Relaxed structures: PtZnC4N4

In PtZnC4N4, every C atom was replaced by Si or Ge. Each began in the structure of PtZnC4N4, and the atoms and the lattice relaxed within its symmetry.

PtZnC4N4 (P42/mcm), relaxed in r2SCAN+D3(BJ):
{"group": "P4_2/mcm", "cell": {"a": 5.283, "c": 13.586}, "sites": [["C", "8o", 0.3147, 0.3147, 0.1028], ["N", "8o", 0.2063, 0.2063, 0.1634], ["Pt", "2c", 0.5, 0.5, 0], ["Zn", "2b", 0, 0, 0.25]]}

PtZnSi4N4 (P42/mcm), unstable to distortion according to a learned potential, relaxed in r2SCAN:
{"group": "P4_2/mcm", "cell": {"a": 6.269, "c": 14.759}, "sites": [["N", "8o", 0.1764, 0.1764, 0.1727], ["Pt", "2c", 0.5, 0.5, 0], ["Si", "8o", 0.3138, 0.3138, 0.108], ["Zn", "2b", 0, 0, 0.25]]}

PtZnSi4N4 (P42/mcm), unstable to distortion according to a learned potential, relaxed in r2SCAN+D3(BJ):
{"group": "P4_2/mcm", "cell": {"a": 6.109, "c": 15.169}, "sites": [["N", "8o", 0.1793, 0.1793, 0.1745], ["Pt", "2c", 0.5, 0.5, 0], ["Si", "8o", 0.3133, 0.3133, 0.1069], ["Zn", "2b", 0, 0, 0.25]]}
